Mn2B3 (P63/mmc)

This crystal was derived from Ru2B3 (P63/mmc) by replacing Ru by Mn.

We optimised the atoms and lattice with plane-wave r2SCAN in our DFT code, keeping the symmetry. For comparison we relaxed it with the hybrid HSE06 (our DFT code) and PBEsol (GPAW).

Computing times, on virtual CPUs of a shared AMD EPYC server
Method | k-points | One run
r2SCAN (our DFT code) | 12×12×2 | 22 s on 1 CPU
r2SCAN (GPAW) | 12×12×2 | not given
PBEsol (GPAW) | 12×12×2 | not given
TASK (VASP) | 12×12×2 | not given
TPSS (VASP) | 12×12×2 | not given
HSE06 (our DFT code) | 11×11×2 | 46 s on 2 CPUs
HISS (our DFT code) | 11×11×2 | 48 s on 2 CPUs
RPA@r2SCAN (VASP) | n/a | not given
PBEsol+DMFT (w2dynamics) | 24×24×4 | not given
One run is the wall time to compute the 10-atom cell from scratch, at fixed geometry with those k-points, plus any analysis of its bands, orbitals and charges, which differs between methods. The RPA's time for a cell covers about twenty starts of its program, on the primitive cell and several k-meshes, which count as one run. DMFT's k-points and times are for primitive cells, which can have fewer atoms, and one run covers its bands and all the iterations of its loop.

The properties listed below are for a state with no moment on Mn. The formation energy's elemental references include antiferromagnetic fcc Mn. HSE06 tends to make a metal's bands too wide and its moments too large, so a GGA is often nearer to measurement. The density of states is a broadened average over interpolated bands, and can be 20% or more from the value at the Fermi level itself.

The crystal is hexagonal (P63/mmc). Its primitive cell in POSCAR format:
Mn2B3
1.0
2.7128 0 0
-1.3564 2.3494 0
0 0 12.4044
B Mn
6 4
Direct
0.3333 0.6667 0.25
0.6667 0.3333 0.75
0.3333 0.6667 0.0303
0.6667 0.3333 0.9697
0.6667 0.3333 0.5303
0.3333 0.6667 0.4697
0.3333 0.6667 0.6392
0.6667 0.3333 0.3608
0.6667 0.3333 0.1392
0.3333 0.6667 0.8608

Formation energy (eV/atom): r2SCAN gives −0.109, HSE06 gives 0.444, PBEsol gives −0.321
Volume per atom (Å³): r2SCAN gives 7.91, HSE06 gives 7.70, PBEsol gives 7.87
Bulk modulus (GPa): HSE06 gives 322
Density of states at E_F (states/eV per atom): r2SCAN gives 0.47, HSE06 gives 0.19, PBEsol gives 0.52
Shear modulus (GPa): HSE06 gives 234
Debye temperature from elasticity (K): HSE06 gives 1028

It has no band gap in r2SCAN, and the states at the Fermi level are mainly Mn d. It has none in HSE06 either. Dynamical mean-field theory (PBEsol+DMFT in w2dynamics; U = 6 eV and J = 0.76 eV on Mn d) describes the paramagnet at 600 K. Such results depend on U and J. The paramagnet is a Fermi liquid. It has a mass enhancement of 1.3 and no large unscreened d moment.

At 0 K, HSE06 finds no imaginary vibration at the zone centre. The RPA's numerical error is about 5 meV per atom in a crystal with a clear gap and 15 in one without, or at times three times that, so it doesn't resolve smaller differences. Its formation energies count from magnetic elements whose own energies can be 0.1 to 0.2 eV per atom off. In RPA@r2SCAN (VASP), at the r2SCAN geometry, this crystal's formation energy from the elements is −0.207 eV/atom.